Relaxed structures: SnGeSe2

Sheets with different numbers of (001) layers were taken from layered SnGeSe2, stacked as in the bulk. Indices refer to the conventional cell of the ordered crystal (Pmc21). Each sheet stands free in vacuum, and its atoms and in-plane lattice relaxed.

A sheet of SnGeSe2 (Pmc21), 1 layer, relaxed in rVV10 (VASP):
4
Lattice="4.4657 0 0 0 4.1565 0 0 0 15.9771" pbc="T T F"
Sn 1.566 2.078 6.667
Se 3.539 0 6.797
Ge 3.907 0 9.358
Se 1.193 2.078 9.407

A sheet of SnGeSe2 (Pmc21), 2 layers, relaxed in rVV10 (VASP):
8
Lattice="4.5278 0 0 0 4.1196 0 0 0 21.7441" pbc="T T F"
Sn 1.549 2.06 6.583
Se 3.486 0 6.882
Se 1.125 2.06 9.318
Ge 3.932 0 9.458
Sn 2.966 2.06 12.367
Se 1.029 0 12.613
Se 3.407 2.06 15.132
Ge 0.617 0 15.173

A sheet of SnGeSe2 (Pmc21), 3 layers, relaxed in rVV10 (VASP):
12
Lattice="4.5522 0 0 0 4.1059 0 0 0 27.5111" pbc="T T F"
Sn 1.587 2.053 6.58
Se 3.523 0 6.888
Se 1.148 2.053 9.317
Ge 3.978 0 9.468
Sn 2.963 2.053 12.309
Se 1.056 0 12.668
Se 3.433 2.053 15.075
Ge 0.587 0 15.256
Sn 1.624 2.053 18.121
Se 3.56 0 18.379
Ge 3.984 0 20.94
Se 1.169 2.053 20.889

A sheet of SnGeSe2 (Pmc21), 5 layers, relaxed in rVV10 (VASP):
20
Lattice="4.5655 0 0 0 4.0966 0 0 0 39.0451" pbc="T T F"
Sn 1.584 2.048 6.579
Se 3.526 0 6.884
Se 1.142 2.048 9.317
Ge 3.981 0 9.461
Sn 2.952 2.048 12.306
Se 1.043 0 12.67
Se 3.43 2.048 15.076
Ge 0.574 0 15.257
Sn 1.641 2.048 18.067
Se 3.549 0 18.436
Se 1.162 2.048 20.841
Ge 4.019 0 21.024
Sn 2.949 2.048 23.834
Se 1.04 0 24.201
Se 3.428 2.048 26.607
Ge 0.57 0 26.787
Sn 1.631 2.048 29.656
Se 3.57 0 29.916
Se 1.172 2.048 32.426
Ge 3.997 0 32.477
